Computed properties of PbZnNCl (P3m1)

PbZnNCl was modelled from CdZnNCl (P3m1; itself made from CdSe by substitution) by replacing Cd by Pb.

Method
The geometry is from PBE+D3(BJ) (VASP, 520 eV cutoff) under symmetry constraints. Single-point runs followed with the hybrid PBE0 (PySCF). Values from the machine-learned potential PET-OMat-S+D3(BJ) follow a separate relaxation.

Computing times, on virtual CPUs of a shared server
Method | k-points | One run
PBE+D3(BJ) (VASP) | 9×9×5 | not given
r2SCAN+D3(BJ) (GPAW) | 9×9×5 | 4.9 min on 2 CPUs
PBE0 (PySCF) | 5×5×3 | not given
PET-OMat-S+D3(BJ) | n/a | under 1 s on 1 CPU
One run is the wall time to compute the 4-atom cell from scratch, at fixed geometry with those k-points, plus any analysis of its bands, orbitals and charges, which differs between methods.

The cell's proportions changed by 28% as it relaxed. A machine-learned potential finds that this structure, once disturbed, distorts and gains at least 12 meV per atom. The PBE0 k-mesh misses a band edge, which was reached by a step of 0.30 eV along the PBE+D3(BJ) bands. Spin-orbit coupling is left out of the properties listed below, though the crystal holds Pb.

Properties
Method | Band gap (eV) | Formation energy (eV/atom) | Volume per atom (Å³) | Harmonic-mean electron mass (m_e)
PBE+D3(BJ) | 1.39 | −0.203 | 22.59 | 0.344
PBE0 | 2.79 | n/a | n/a | n/a
PET-OMat-S+D3(BJ) | n/a | −0.294 | 22.45 | n/a

In PBE+D3(BJ) the gap is indirect; the valence edge is mainly N p, Pb p and Pb s.

Stability
At 0 K, PBE+D3(BJ) finds it unstable against strain, though PBE+D3(BJ) in the program Quantum ESPRESSO finds no imaginary vibration at the zone centre.

Structure
The crystal is trigonal (P3m1). Its primitive cell in JSON:
{"lattice_angstrom": [[3.5833, 0.0, 0.0], [-1.7916, 3.1032, 0.0], [0.0, 0.0, 8.1251]], "species": ["N", "Cl", "Zn", "Pb"], "fractional": [[0.6667, 0.3333, 0.3083], [0.0, 0.0, 0.9193], [0.6667, 0.3333, 0.0798], [0.0, 0.0, 0.4442]]}